Relaxed structures: Nb3Te4

A uniaxial stress strained Nb3Te4 along [1-100]. Positive strain is tensile. The atoms and the rest of the lattice relaxed, so that the only stress is the imposed one.

Nb3Te4 (P63/m), -1% uniaxial strain along [1-100], relaxed in r2SCAN (VASP):
{"group": "P2_1/m", "cell": {"a": 10.724, "b": 3.672, "c": 10.728, "beta": 119.36}, "sites": [["Nb", "2e", 0.101, 0.25, 0.6122], ["Nb", "2e", 0.3868, 0.25, 0.4892], ["Nb", "2e", 0.4878, 0.75, 0.1009], ["Te", "2e", 0.0641, 0.25, 0.3366], ["Te", "2e", 0.2732, 0.25, 0.9368], ["Te", "2e", 0.3331, 0.75, 0.6674], ["Te", "2e", 0.3386, 0.75, 0.275]]}

Nb3Te4 (P63/m), -1% uniaxial strain along [1-100], relaxed in PBE (Quantum ESPRESSO):
{"group": "P2_1/m", "cell": {"a": 10.744, "b": 3.669, "c": 10.746, "beta": 119.4}, "sites": [["Nb", "2e", 0.1019, 0.25, 0.6129], ["Nb", "2e", 0.3863, 0.25, 0.4897], ["Nb", "2e", 0.4882, 0.75, 0.1019], ["Te", "2e", 0.0657, 0.25, 0.3363], ["Te", "2e", 0.2712, 0.25, 0.9353], ["Te", "2e", 0.3333, 0.75, 0.6676], ["Te", "2e", 0.3379, 0.75, 0.273]]}

Nb3Te4 (P63/m), -2% uniaxial strain along [1-100], relaxed in r2SCAN (VASP):
{"group": "P2_1/m", "cell": {"a": 10.646, "b": 3.683, "c": 10.659, "beta": 118.71}, "sites": [["Nb", "2e", 0.1009, 0.25, 0.6119], ["Nb", "2e", 0.3861, 0.25, 0.4898], ["Nb", "2e", 0.4871, 0.75, 0.1007], ["Te", "2e", 0.0639, 0.25, 0.335], ["Te", "2e", 0.2724, 0.25, 0.9381], ["Te", "2e", 0.333, 0.75, 0.6683], ["Te", "2e", 0.339, 0.75, 0.2761]]}

Nb3Te4 (P63/m), -2% uniaxial strain along [1-100], relaxed in PBE (Quantum ESPRESSO):
{"group": "P2_1/m", "cell": {"a": 10.665, "b": 3.683, "c": 10.674, "beta": 118.8}, "sites": [["Nb", "2e", 0.102, 0.25, 0.6127], ["Nb", "2e", 0.3855, 0.25, 0.4904], ["Nb", "2e", 0.4875, 0.75, 0.1017], ["Te", "2e", 0.0653, 0.25, 0.3346], ["Te", "2e", 0.2704, 0.25, 0.9366], ["Te", "2e", 0.3333, 0.75, 0.6687], ["Te", "2e", 0.338, 0.75, 0.2741]]}

Nb3Te4 (P63/m), -3% uniaxial strain along [1-100], relaxed in r2SCAN (VASP):
{"group": "P2_1/m", "cell": {"a": 10.565, "b": 3.695, "c": 10.595, "beta": 118.06}, "sites": [["Nb", "2e", 0.1011, 0.25, 0.6116], ["Nb", "2e", 0.3852, 0.25, 0.4905], ["Nb", "2e", 0.4863, 0.75, 0.1003], ["Te", "2e", 0.0635, 0.25, 0.3335], ["Te", "2e", 0.2715, 0.25, 0.9394], ["Te", "2e", 0.333, 0.75, 0.6694], ["Te", "2e", 0.3394, 0.75, 0.2774]]}

Nb3Te4 (P63/m), -3% uniaxial strain along [1-100], relaxed in PBE (Quantum ESPRESSO):
{"group": "P2_1/m", "cell": {"a": 10.585, "b": 3.698, "c": 10.605, "beta": 118.17}, "sites": [["Nb", "2e", 0.1022, 0.25, 0.6125], ["Nb", "2e", 0.3847, 0.25, 0.4911], ["Nb", "2e", 0.4867, 0.75, 0.1013], ["Te", "2e", 0.0647, 0.25, 0.333], ["Te", "2e", 0.2695, 0.25, 0.9381], ["Te", "2e", 0.3335, 0.75, 0.67], ["Te", "2e", 0.3381, 0.75, 0.2754]]}

Nb3Te4 (P63/m), -3% uniaxial strain along [1-100], other dimensions held, relaxed in r2SCAN (VASP):
{"group": "P2_1/m", "cell": {"a": 10.557, "b": 3.663, "c": 10.557, "beta": 118.48}, "sites": [["Nb", "2e", 0.1013, 0.25, 0.6121], ["Nb", "2e", 0.3857, 0.25, 0.4903], ["Nb", "2e", 0.487, 0.75, 0.101], ["Te", "2e", 0.0638, 0.25, 0.3325], ["Te", "2e", 0.2703, 0.25, 0.9385], ["Te", "2e", 0.3329, 0.75, 0.6688], ["Te", "2e", 0.3374, 0.75, 0.2747]]}

Nb3Te4 (P63/m), -3% uniaxial strain along [1-100], other dimensions held, relaxed in PBE (Quantum ESPRESSO):
{"group": "P2_1/m", "cell": {"a": 10.578, "b": 3.657, "c": 10.578, "beta": 118.48}, "sites": [["Nb", "2e", 0.102, 0.25, 0.6125], ["Nb", "2e", 0.3854, 0.25, 0.491], ["Nb", "2e", 0.4873, 0.75, 0.1016], ["Te", "2e", 0.0655, 0.25, 0.3321], ["Te", "2e", 0.2681, 0.25, 0.9369], ["Te", "2e", 0.3333, 0.75, 0.6694], ["Te", "2e", 0.3364, 0.75, 0.2728]]}
